Relaxed structures: Zr2PdNiCu2Ga2

One point defect at a time was put into Zr2PdNiCu2Ga2: Ni vacancy; Cu vacancy (14-fold site); Ni-on-Ga antisite. The perfect cell has 32 atoms. Its lattice was held, and the atoms relaxed.

A neutral Ni vacancy in Zr2PdNiCu2Ga2 (P-4m2), 32-atom cell, relaxed in r2SCAN:
{"group": "I-4m2", "cell": {"a": 8.716, "c": 12.634}, "sites": [["Cu", "2c", 0, 0.5, 0.25], ["Cu", "2d", 0, 0.5, 0.75], ["Cu", "4e", 0, 0, 0.2522], ["Cu", "8g", 0.2463, 0.2463, 0.5], ["Ga", "8i", 0, 0.2522, 0.8773], ["Ga", "8i", 0, 0.2523, 0.3799], ["Ni", "2b", 0, 0, 0.5], ["Ni", "4f", 0, 0.5, 0.0028], ["Pd", "8h", 0.2444, 0.2556, 0.25], ["Zr", "8i", 0, 0.2386, 0.1127], ["Zr", "8i", 0, 0.251, 0.6204]]}

A neutral Ni vacancy in Zr2PdNiCu2Ga2 (P-4m2), 32-atom cell, relaxed in PBEsol:
{"group": "I-4m2", "cell": {"a": 8.664, "c": 12.569}, "sites": [["Cu", "2c", 0, 0.5, 0.25], ["Cu", "2d", 0, 0.5, 0.75], ["Cu", "4e", 0, 0, 0.2531], ["Cu", "8g", 0.2452, 0.2452, 0.5], ["Ga", "8i", 0, 0.2519, 0.8772], ["Ga", "8i", 0, 0.2529, 0.3796], ["Ni", "2b", 0, 0, 0.5], ["Ni", "4f", 0, 0.5, 0.0024], ["Pd", "8h", 0.2443, 0.2557, 0.25], ["Zr", "8i", 0, 0.2372, 0.1121], ["Zr", "8i", 0, 0.2511, 0.6208]]}

A neutral Ni vacancy in Zr2PdNiCu2Ga2 (P-4m2), 32-atom cell, relaxed in r2SCAN+rVV10:
{"group": "I-4m2", "cell": {"a": 8.688, "c": 12.584}, "sites": [["Cu", "2c", 0, 0.5, 0.25], ["Cu", "2d", 0, 0.5, 0.75], ["Cu", "4e", 0, 0, 0.2472], ["Cu", "8g", 0.2459, 0.2459, 0], ["Ga", "8i", 0, 0.2522, 0.3771], ["Ga", "8i", 0, 0.2526, 0.8797], ["Ni", "2a", 0, 0, 0], ["Ni", "4f", 0, 0.5, 0.5028], ["Pd", "8h", 0.2443, 0.2557, 0.75], ["Zr", "8i", 0, 0.2377, 0.6123], ["Zr", "8i", 0, 0.2511, 0.1205]]}

A neutral Cu vacancy (14-fold site) in Zr2PdNiCu2Ga2 (P-4m2), 32-atom cell, relaxed in r2SCAN:
{"group": "I-4m2", "cell": {"a": 8.716, "c": 12.634}, "sites": [["Cu", "2d", 0, 0.5, 0.75], ["Cu", "4e", 0, 0, 0.2431], ["Cu", "8g", 0.2402, 0.2402, 0], ["Ga", "8i", 0, 0.2451, 0.3798], ["Ga", "8i", 0, 0.2481, 0.8815], ["Ni", "2a", 0, 0, 0], ["Ni", "2b", 0, 0, 0.5], ["Ni", "4f", 0, 0.5, 0.0024], ["Pd", "8h", 0.2458, 0.2542, 0.75], ["Zr", "8i", 0, 0.2489, 0.6161], ["Zr", "8i", 0, 0.265, 0.1272]]}

A neutral Cu vacancy (14-fold site) in Zr2PdNiCu2Ga2 (P-4m2), 32-atom cell, relaxed in PBEsol:
{"group": "I-4m2", "cell": {"a": 8.664, "c": 12.569}, "sites": [["Cu", "2d", 0, 0.5, 0.75], ["Cu", "4e", 0, 0, 0.2432], ["Cu", "8g", 0.24, 0.24, 0], ["Ga", "8i", 0, 0.2455, 0.3793], ["Ga", "8i", 0, 0.2478, 0.8815], ["Ni", "2a", 0, 0, 0], ["Ni", "2b", 0, 0, 0.5], ["Ni", "4f", 0, 0.5, 0.0018], ["Pd", "8h", 0.2451, 0.2549, 0.75], ["Zr", "8i", 0, 0.2489, 0.6159], ["Zr", "8i", 0, 0.2656, 0.1278]]}

A neutral Cu vacancy (14-fold site) in Zr2PdNiCu2Ga2 (P-4m2), 32-atom cell, relaxed in r2SCAN+rVV10:
{"group": "I-4m2", "cell": {"a": 8.688, "c": 12.584}, "sites": [["Cu", "2d", 0, 0.5, 0.75], ["Cu", "4e", 0, 0, 0.2431], ["Cu", "8g", 0.2402, 0.2402, 0], ["Ga", "8i", 0, 0.2452, 0.3796], ["Ga", "8i", 0, 0.248, 0.8815], ["Ni", "2a", 0, 0, 0], ["Ni", "2b", 0, 0, 0.5], ["Ni", "4f", 0, 0.5, 0.0021], ["Pd", "8h", 0.2456, 0.2544, 0.75], ["Zr", "8i", 0, 0.2489, 0.6161], ["Zr", "8i", 0, 0.2653, 0.1274]]}

A neutral Ni-on-Ga antisite in Zr2PdNiCu2Ga2 (P-4m2), 32-atom cell, relaxed in r2SCAN:
32
Lattice="8.7161 0 0 0 -8.7161 0 -4.3581 -4.3581 -6.3169" pbc="T T T"
Cu -2.353 -6.537 -6.315
Cu 2.353 -6.537 -6.315
Ni 0 -12.854 -6.242
Ni 0 -8.936 -6.242
Zr 4.358 -10.895 -5.017
Zr 0 -6.537 -5.045
Ga -2.188 -8.721 -4.798
Ga 2.188 -8.721 -4.798
Ga -2.188 -4.353 -4.798
Ga 2.188 -4.353 -4.798
Zr 4.358 -6.537 -4.669
Zr 0 -10.895 -4.596
Pd 2.363 -10.895 -3.17
Pd 6.353 -10.895 -3.17
Cu 4.358 -8.922 -3.178
Pd -2.076 -6.537 -3.168
Pd 2.076 -6.537 -3.168
Cu 4.358 -4.152 -3.178
Cu 0 -8.551 -3.143
Cu 0 -4.523 -3.143
Ga 4.358 -6.537 -1.62
Ga 0 -2.179 -1.598
Zr 2.241 -8.748 -1.499
Zr 6.475 -8.748 -1.499
Ga 0 -6.537 -1.512
Zr 2.241 -4.326 -1.499
Zr 6.475 -4.326 -1.499
Ni 4.358 -2.179 -1.315
Cu 2.383 -6.537 -0.005
Cu 6.333 -6.537 -0.005
Ni 0 -4.222 -0.034
Ni 0 -0.136 -0.034

A neutral Ni-on-Ga antisite in Zr2PdNiCu2Ga2 (P-4m2), 32-atom cell, relaxed in PBEsol:
32
Lattice="8.6637 0 0 0 -8.6637 0 -4.3319 -4.3319 -6.2846" pbc="T T T"
Ni 0 -12.777 -6.215
Ni 0 -8.882 -6.215
Zr 4.332 -10.83 -4.994
Zr 0 -6.498 -5.018
Ga -2.175 -8.669 -4.771
Ga 2.175 -8.669 -4.771
Ga -2.175 -4.326 -4.771
Ga 2.175 -4.326 -4.771
Zr 0 -10.83 -4.566
Zr 4.332 -6.498 -4.637
Cu 4.332 -8.875 -3.155
Pd -2.055 -6.498 -3.154
Pd 2.055 -6.498 -3.154
Cu 4.332 -4.121 -3.155
Pd 2.351 -10.83 -3.15
Pd 6.313 -10.83 -3.15
Cu 0 -8.494 -3.128
Cu 0 -4.501 -3.128
Ga 4.332 -6.498 -1.627
Ga 0 -2.166 -1.603
Zr 2.223 -8.692 -1.493
Zr 6.44 -8.692 -1.493
Ga 0 -6.498 -1.494
Zr 2.223 -4.303 -1.493
Zr 6.44 -4.303 -1.493
Ni 4.332 -2.166 -1.307
Cu 2.373 -6.498 -0.005
Cu 6.29 -6.498 -0.005
Ni 0 -4.192 -0.033
Cu 1.992 -2.166 -0.001
Cu 6.672 -2.166 -0.001
Ni 0 -0.139 -0.033

A neutral Ni-on-Ga antisite in Zr2PdNiCu2Ga2 (P-4m2), 32-atom cell, relaxed in r2SCAN+rVV10:
32
Lattice="8.6883 0 0 0 -8.6883 0 -4.3442 -4.3442 -6.2921" pbc="T T T"
Cu -2.343 -6.516 -6.29
Cu 2.343 -6.516 -6.29
Ni 0 -12.817 -6.219
Ni 0 -8.904 -6.219
Zr 4.344 -10.86 -4.994
Zr 0 -6.516 -5.023
Ga -2.18 -8.693 -4.778
Ga 2.18 -8.693 -4.778
Ga -2.18 -4.34 -4.778
Ga 2.18 -4.34 -4.778
Zr 4.344 -6.516 -4.651
Zr 0 -10.86 -4.582
Pd 2.352 -10.86 -3.158
Pd 6.337 -10.86 -3.158
Cu 4.344 -8.889 -3.165
Pd -2.069 -6.516 -3.155
Pd 2.069 -6.516 -3.155
Cu 4.344 -4.144 -3.165
Cu 0 -8.528 -3.131
Cu 0 -4.505 -3.131
Ga 4.344 -6.516 -1.612
Ga 0 -2.172 -1.593
Zr 2.233 -8.72 -1.494
Zr 6.455 -8.72 -1.494
Ga 0 -6.516 -1.506
Zr 2.233 -4.313 -1.494
Zr 6.455 -4.313 -1.494
Ni 4.344 -2.172 -1.316
Cu 2.37 -6.516 -0.006
Cu 6.318 -6.516 -0.006
Ni 0 -4.211 -0.034
Ni 0 -0.133 -0.034
